Relaxed structures: Co2Al5

In Co2Al5, one Co atom in 8 (12-fold site) was replaced by Ag or Pb. All runs used one cell of 28 atoms, in which the atoms and the lattice relaxed.

Ag substituting for Co (12-fold site) in Co2Al5 (P63/mmc), 1 in 8, relaxed in r2SCAN:
{"group": "Amm2", "cell": {"a": 7.603, "b": 7.661, "c": 13.345}, "sites": [["Ag", "2b", 0.5, 0, 0.1236], ["Al", "2a", 0, 0, 0.5271], ["Al", "2b", 0.5, 0, 0.4691], ["Al", "4c", 0.1774, 0, 0.1939], ["Al", "4c", 0.237, 0, 0.9972], ["Al", "4c", 0.3086, 0, 0.8078], ["Al", "4d", 0, 0.2043, 0.7362], ["Al", "4e", 0.5, 0.2189, 0.2685], ["Al", "8f", 0.1913, 0.2066, 0.4021], ["Al", "8f", 0.2995, 0.1957, 0.596], ["Co", "2a", 0, 0, 0.3346], ["Co", "2a", 0, 0, 0.8712], ["Co", "2b", 0.5, 0, 0.6689], ["Co", "4d", 0, 0.1905, 0.0652], ["Co", "4e", 0.5, 0.1905, 0.938]]}

Ag substituting for Co (12-fold site) in Co2Al5 (P63/mmc), 1 in 8, relaxed in PBEsol:
{"group": "Amm2", "cell": {"a": 7.604, "b": 7.655, "c": 13.331}, "sites": [["Ag", "2b", 0.5, 0, 0.1227], ["Al", "2a", 0, 0, 0.528], ["Al", "2b", 0.5, 0, 0.4681], ["Al", "4c", 0.1783, 0, 0.1945], ["Al", "4c", 0.2365, 0, 0.9971], ["Al", "4c", 0.3081, 0, 0.8072], ["Al", "4d", 0, 0.2025, 0.7356], ["Al", "4e", 0.5, 0.2166, 0.2688], ["Al", "8f", 0.1922, 0.206, 0.4018], ["Al", "8f", 0.2992, 0.1955, 0.5964], ["Co", "2a", 0, 0, 0.3349], ["Co", "2a", 0, 0, 0.8711], ["Co", "2b", 0.5, 0, 0.6689], ["Co", "4d", 0, 0.1908, 0.0655], ["Co", "4e", 0.5, 0.1904, 0.9381]]}

Ag substituting for Co (12-fold site) in Co2Al5 (P63/mmc), 1 in 8, relaxed in r2SCAN+rVV10:
{"group": "Amm2", "cell": {"a": 7.592, "b": 7.646, "c": 13.317}, "sites": [["Ag", "2b", 0.5, 0, 0.1233], ["Al", "2a", 0, 0, 0.5273], ["Al", "2b", 0.5, 0, 0.4689], ["Al", "4c", 0.1777, 0, 0.1941], ["Al", "4c", 0.2371, 0, 0.9972], ["Al", "4c", 0.3085, 0, 0.8076], ["Al", "4d", 0, 0.204, 0.736], ["Al", "4e", 0.5, 0.2182, 0.2686], ["Al", "8f", 0.1915, 0.2065, 0.402], ["Al", "8f", 0.2994, 0.1958, 0.5961], ["Co", "2a", 0, 0, 0.3346], ["Co", "2a", 0, 0, 0.8714], ["Co", "2b", 0.5, 0, 0.6689], ["Co", "4d", 0, 0.1902, 0.0651], ["Co", "4e", 0.5, 0.1901, 0.9381]]}

Ag substituting for Co (12-fold site) in Co2Al5 (P63/mmc), 1 in 8, relaxed in HISS:
{"group": "Amm2", "cell": {"a": 7.57, "b": 7.596, "c": 13.244}, "sites": [["Ag", "2b", 0.5, 0, 0.1216], ["Al", "2a", 0, 0, 0.5283], ["Al", "2b", 0.5, 0, 0.4676], ["Al", "4c", 0.1774, 0, 0.1951], ["Al", "4c", 0.2333, 0, 0.997], ["Al", "4c", 0.3091, 0, 0.8077], ["Al", "4d", 0, 0.2017, 0.7355], ["Al", "4e", 0.5, 0.2164, 0.2694], ["Al", "8f", 0.1918, 0.2048, 0.4016], ["Al", "8f", 0.2993, 0.1943, 0.5965], ["Co", "2a", 0, 0, 0.3346], ["Co", "2a", 0, 0, 0.8707], ["Co", "2b", 0.5, 0, 0.6696], ["Co", "4d", 0, 0.1915, 0.066], ["Co", "4e", 0.5, 0.1919, 0.937]]}

Ag substituting for Co (12-fold site) in Co2Al5 (P63/mmc), 1 in 8, relaxed in HSE06:
{"group": "Amm2", "cell": {"a": 7.602, "b": 7.635, "c": 13.318}, "sites": [["Ag", "2b", 0.5, 0, 0.1221], ["Al", "2a", 0, 0, 0.528], ["Al", "2b", 0.5, 0, 0.468], ["Al", "4c", 0.1778, 0, 0.1949], ["Al", "4c", 0.234, 0, 0.997], ["Al", "4c", 0.3088, 0, 0.8077], ["Al", "4d", 0, 0.2022, 0.7357], ["Al", "4e", 0.5, 0.2169, 0.2689], ["Al", "8f", 0.1923, 0.2048, 0.4017], ["Al", "8f", 0.2991, 0.1945, 0.5964], ["Co", "2a", 0, 0, 0.3346], ["Co", "2a", 0, 0, 0.8706], ["Co", "2b", 0.5, 0, 0.6695], ["Co", "4d", 0, 0.1917, 0.0662], ["Co", "4e", 0.5, 0.192, 0.937]]}

Pb substituting for Co (12-fold site) in Co2Al5 (P63/mmc), 1 in 8, relaxed in r2SCAN:
{"group": "Amm2", "cell": {"a": 7.644, "b": 7.833, "c": 13.505}, "sites": [["Al", "2a", 0, 0, 0.4721], ["Al", "2b", 0.5, 0, 0.5222], ["Al", "4c", 0.1952, 0, 0.8097], ["Al", "4c", 0.2815, 0, 0.9939], ["Al", "4c", 0.3311, 0, 0.1931], ["Al", "4d", 0, 0.2398, 0.2708], ["Al", "4e", 0.5, 0.2079, 0.7381], ["Al", "8f", 0.2082, 0.1858, 0.5956], ["Al", "8f", 0.3064, 0.2052, 0.4013], ["Co", "2a", 0, 0, 0.6703], ["Co", "2b", 0.5, 0, 0.3345], ["Co", "2b", 0.5, 0, 0.8657], ["Co", "4d", 0, 0.1934, 0.9404], ["Co", "4e", 0.5, 0.1935, 0.0679], ["Pb", "2a", 0, 0, 0.1198]]}

Pb substituting for Co (12-fold site) in Co2Al5 (P63/mmc), 1 in 8, relaxed in PBEsol:
{"group": "Amm2", "cell": {"a": 7.643, "b": 7.756, "c": 13.625}, "sites": [["Al", "2a", 0, 0, 0.523], ["Al", "2b", 0.5, 0, 0.4699], ["Al", "4c", 0.1719, 0, 0.1941], ["Al", "4c", 0.2121, 0, 0.9935], ["Al", "4c", 0.3084, 0, 0.8109], ["Al", "4d", 0, 0.2049, 0.7378], ["Al", "4e", 0.5, 0.2283, 0.2716], ["Al", "8f", 0.1952, 0.2028, 0.4011], ["Al", "8f", 0.2913, 0.1841, 0.5965], ["Co", "2a", 0, 0, 0.3343], ["Co", "2a", 0, 0, 0.8646], ["Co", "2b", 0.5, 0, 0.6724], ["Co", "4d", 0, 0.1946, 0.0705], ["Co", "4e", 0.5, 0.1929, 0.9388], ["Pb", "2b", 0.5, 0, 0.111]]}

Pb substituting for Co (12-fold site) in Co2Al5 (P63/mmc), 1 in 8, relaxed in r2SCAN+rVV10:
{"group": "Amm2", "cell": {"a": 7.632, "b": 7.813, "c": 13.482}, "sites": [["Al", "2a", 0, 0, 0.4719], ["Al", "2b", 0.5, 0, 0.5225], ["Al", "4c", 0.1951, 0, 0.8095], ["Al", "4c", 0.2813, 0, 0.9938], ["Al", "4c", 0.3307, 0, 0.1933], ["Al", "4d", 0, 0.2387, 0.271], ["Al", "4e", 0.5, 0.2075, 0.7379], ["Al", "8f", 0.2082, 0.1859, 0.5957], ["Al", "8f", 0.3062, 0.205, 0.4012], ["Co", "2a", 0, 0, 0.6703], ["Co", "2b", 0.5, 0, 0.3345], ["Co", "2b", 0.5, 0, 0.8659], ["Co", "4d", 0, 0.1928, 0.9406], ["Co", "4e", 0.5, 0.1931, 0.0678], ["Pb", "2a", 0, 0, 0.1193]]}

Pb substituting for Co (12-fold site) in Co2Al5 (P63/mmc), 1 in 8, relaxed in HISS:
{"group": "Amm2", "cell": {"a": 7.607, "b": 7.784, "c": 13.359}, "sites": [["Al", "2a", 0, 0, 0.4716], ["Al", "2b", 0.5, 0, 0.5237], ["Al", "4c", 0.195, 0, 0.8094], ["Al", "4c", 0.2886, 0, 0.9941], ["Al", "4c", 0.3289, 0, 0.1952], ["Al", "4d", 0, 0.2385, 0.2702], ["Al", "4e", 0.5, 0.2051, 0.7376], ["Al", "8f", 0.2076, 0.1862, 0.5967], ["Al", "8f", 0.3042, 0.2025, 0.4005], ["Co", "2a", 0, 0, 0.6702], ["Co", "2b", 0.5, 0, 0.3349], ["Co", "2b", 0.5, 0, 0.8648], ["Co", "4d", 0, 0.1966, 0.9395], ["Co", "4e", 0.5, 0.1945, 0.0694], ["Pb", "2a", 0, 0, 0.1149]]}

Pb substituting for Co (12-fold site) in Co2Al5 (P63/mmc), 1 in 8, relaxed in HSE06:
{"group": "Amm2", "cell": {"a": 7.641, "b": 7.815, "c": 13.465}, "sites": [["Al", "2a", 0, 0, 0.4717], ["Al", "2b", 0.5, 0, 0.5232], ["Al", "4c", 0.1944, 0, 0.81], ["Al", "4c", 0.289, 0, 0.994], ["Al", "4c", 0.3288, 0, 0.1949], ["Al", "4d", 0, 0.2372, 0.27], ["Al", "4e", 0.5, 0.2055, 0.7379], ["Al", "8f", 0.2083, 0.1856, 0.5967], ["Al", "8f", 0.3038, 0.2023, 0.4006], ["Co", "2a", 0, 0, 0.6706], ["Co", "2b", 0.5, 0, 0.3349], ["Co", "2b", 0.5, 0, 0.8643], ["Co", "4d", 0, 0.1965, 0.9391], ["Co", "4e", 0.5, 0.1952, 0.0699], ["Pb", "2a", 0, 0, 0.1143]]}
